Trigonal Mg2Mn5STe6 from first principles

This crystal was built from Mg2Zn5STe6 (R3m; itself made from ZnTe by substitution) by replacing Zn by Mn.

Method
The geometry is from r2SCAN (500 eV cutoff) under symmetry constraints. Single-point runs followed with the hybrid HSE06. Values from PBEsol follow a separate relaxation.

Computing times, on virtual CPUs of a shared AMD EPYC server
Method | k-points | One run
r2SCAN | 8×8×8 | 3.6 min on 8 CPUs
PBEsol | 8×8×8 | 2.8 min on 4 CPUs
r2SCAN (second run) | 8×8×8 | 2.8 min on 6 CPUs
HSE06 | 5×5×5 | 3.4 min on 16 CPUs
PBEsol+DMFT (w2dynamics) | 8×8×8 | not given
One run is the wall time to compute the 14-atom cell from scratch, at fixed geometry with those k-points, plus any analysis of its bands, orbitals and charges, which differs between methods. DMFT's k-points and times are for primitive cells, which can have fewer atoms, and one run covers its bands and all the iterations of its loop.

Spin-orbit coupling is left out of the properties listed below, though the crystal holds Te. The formation energy's elemental references include antiferromagnetic fcc Mn and the S8 molecule. Bulk Mg2Mn5STe6 was computed with parallel spins. At its relaxed geometry under PBEsol, the lower of two antiparallel starts ends about 170 meV per magnetic atom lower, so the moment, gap and stability given are not the ground state's.

Properties
Property | Method and value
Band gap (eV) | r2SCAN gives 0.81, HSE06 gives 1.44, PBEsol gives 0.00
Formation energy (eV/atom) | r2SCAN gives −0.745, PBEsol gives −0.173
Spin moment per atom (μB) | r2SCAN gives 1.79, HSE06 gives 1.79, PBEsol gives 1.76
Volume per atom (Å³) | r2SCAN gives 31.12, PBEsol gives 29.66

In r2SCAN the valence edge is mainly Te p; the conduction edge is mainly Mn d and Mn p. Dynamical mean-field theory (PBEsol+DMFT in w2dynamics; U = 6 eV and J = 0.76 eV on Mn d; a static U of 3 eV on S p and 2 eV on Te p) describes the paramagnet at 600 K. Such results depend on U and J, and a gap is typically 0.6 eV off. The paramagnet is an insulator, whose gap is set by a wide band with few states. It has a gap of about 2.1 eV and unscreened d moments of up to 4.9 μB.

Stability
At 0 K, r2SCAN finds no imaginary vibration at the zone centre.

Structure
The crystal is trigonal, R3m (No. 160, hexagonal axes), with a = 4.446 Å, c = 76.338 Å. Its sites are Mg 3a (0, 0, 0.6415), 3a (0, 0, 0.5045); S 3a (0, 0, 0.5365); Mn 3a (0, 0, 0.9256), 3a (0, 0, 0.2100), 3a (0, 0, 0.7885), 3a (0, 0, 0.0730), 3a (0, 0, 0.3575); Te 3a (0, 0, 0.9615), 3a (0, 0, 0.2462), 3a (0, 0, 0.8244), 3a (0, 0, 0.1091), 3a (0, 0, 0.3936), 3a (0, 0, 0.6782).